Relaxed structures: TaGe2

A uniaxial stress strained TaGe2 along [0001]. Positive strain is tensile. The atoms and the rest of the lattice relaxed, so that the only stress is the imposed one.

TaGe2 (P6222), -0.5% uniaxial strain along [0001], relaxed in r2SCAN (VASP):
{"group": "P6_222", "cell": {"a": 4.977, "c": 6.709}, "sites": [["Ge", "6j", 0.1636, 0.3271, 0.5], ["Ta", "3d", 0, 0.5, "1/6"]]}

TaGe2 (P6222), -0.5% uniaxial strain along [0001], relaxed in PBEsol (GPAW):
{"group": "P6_222", "cell": {"a": 4.949, "c": 6.704}, "sites": [["Ge", "6j", 0.1639, 0.3279, 0.5], ["Ta", "3d", 0, 0.5, "1/6"]]}

TaGe2 (P6222), +0.5% uniaxial strain along [0001], relaxed in r2SCAN (VASP):
{"group": "P6_222", "cell": {"a": 4.967, "c": 6.777}, "sites": [["Ge", "6j", 0.1637, 0.3273, 0.5], ["Ta", "3d", 0, 0.5, "1/6"]]}

TaGe2 (P6222), +0.5% uniaxial strain along [0001], relaxed in PBEsol (GPAW):
{"group": "P6_222", "cell": {"a": 4.94, "c": 6.772}, "sites": [["Ge", "6j", 0.164, 0.328, 0.5], ["Ta", "3d", 0, 0.5, "1/6"]]}

TaGe2 (P6222), +1% uniaxial strain along [0001], relaxed in r2SCAN (VASP):
{"group": "P6_222", "cell": {"a": 4.963, "c": 6.81}, "sites": [["Ge", "6j", 0.1637, 0.3274, 0.5], ["Ta", "3d", 0, 0.5, "1/6"]]}

TaGe2 (P6222), +1% uniaxial strain along [0001], relaxed in PBEsol (GPAW):
{"group": "P6_222", "cell": {"a": 4.935, "c": 6.805}, "sites": [["Ge", "6j", 0.164, 0.3281, 0.5], ["Ta", "3d", 0, 0.5, "1/6"]]}

TaGe2 (P6222), +1% uniaxial strain along [0001], relaxed in PBE (CP2K):
{"group": "P6_222", "cell": {"a": 5.009, "c": 6.877}, "sites": [["Ge", "6j", 0.1648, 0.3297, 0.5], ["Ta", "3d", 0, 0.5, "1/6"]]}

TaGe2 (P6222), +1% uniaxial strain along [0001], other dimensions held, relaxed in r2SCAN (VASP):
{"group": "P6_222", "cell": {"a": 4.972, "c": 6.81}, "sites": [["Ge", "6j", 0.1637, 0.3275, 0.5], ["Ta", "3d", 0, 0.5, "1/6"]]}

TaGe2 (P6222), +1% uniaxial strain along [0001], other dimensions held, relaxed in PBEsol (GPAW):
{"group": "P6_222", "cell": {"a": 4.944, "c": 6.805}, "sites": [["Ge", "6j", 0.1641, 0.3282, 0.5], ["Ta", "3d", 0, 0.5, "1/6"]]}
